Mo3Cr (Pm-3n)

The starting structure is a calculated one from the Alexandria database (agm002145448).

The geometry is from r2SCAN (VASP, 450 eV cutoff) under symmetry constraints. Values from PBEsol (VASP) follow a separate relaxation.

Computing times, on virtual CPUs of a shared Intel Xeon server
Method | k-points | One run
r2SCAN (VASP) | 8×8×8 | not given
PBEsol (VASP) | 8×8×8 | not given
rMS-RPBEl (VASP) | 8×8×8 | not given
LAK (VASP) | 8×8×8 | not given
HSE06 (VASP) | 6×6×6 | not given
M06-SX (VASP) | 6×6×6 | not given
PBEsol+DMFT (w2dynamics) | 12×12×12 | 16 min on 8 CPUs
One run is the wall time to compute the 8-atom cell from scratch, at fixed geometry with those k-points, plus any analysis of its bands, orbitals and charges, which differs between methods. HSE06 (VASP) takes its exact exchange from every second k-point along each axis. M06-SX (VASP) takes its exact exchange from every second k-point along each axis. DMFT's k-points and times are for primitive cells, which can have fewer atoms, and one run covers its bands and all the iterations of its loop.

The properties listed below are for a state with no moment on Cr. The thermal expansion is from quasi-harmonic theory to first order, for the perfect crystal. Against 74 measured crystals, r2SCAN's mean coefficient was typically 10% off, and one time in ten 30% or more. PBEsol's was no worse, at 9% and 21%. The phonons were computed in supercells, with k-meshes of their own and a smearing of 0.3 eV. The learned potential's expansion is only a rough guide: typically 10% off PBEsol's, and at times a third or more. A metal's electrons add a small part, which the learned potential leaves out. The heat capacity is that of harmonic phonons and any free electrons at the static lattice, with the work of expansion. Against 65 measured crystals, the heat capacity in r2SCAN or PBEsol was typically 1.5% off, and one time in ten 5% or more.

{"space_group": "Pm-3n (No. 223)", "abc_angstrom": [4.909, 4.909, 4.909], "angles": [90, 90, 90], "sites": [["Cr", "2a", 0, 0, 0], ["Mo", "6c", 0, 0.5, 0.25]]}

At 0 K, r2SCAN finds no imaginary vibration at the zone centre. In r2SCAN it is unstable against its elements.

Property | r2SCAN | PBEsol
Formation energy (eV/atom) | 0.179 | 0.090
Volume per atom (Å³) | 14.79 | 14.53
Mean linear thermal expansion coefficient at 300 K (10⁻⁶/K) | 5.18 | 5.18
Heat capacity at constant pressure at 300 K (J/(K·mol of atoms)) | 23.6 | 23.7

It has no band gap in r2SCAN, and the states at the Fermi level are mainly Mo d and Cr d. It has none in HSE06 or M06-SX either. Dynamical mean-field theory (PBEsol+DMFT in w2dynamics; U = 4.5 eV and J = 0.7 eV on Cr d; U = 3.2 eV and J = 0.53 eV on Mo d) describes the paramagnet at 600 K. Such results depend on U and J. The paramagnet is a Fermi liquid. It has a mass enhancement of 1.2 and no large unscreened d moment.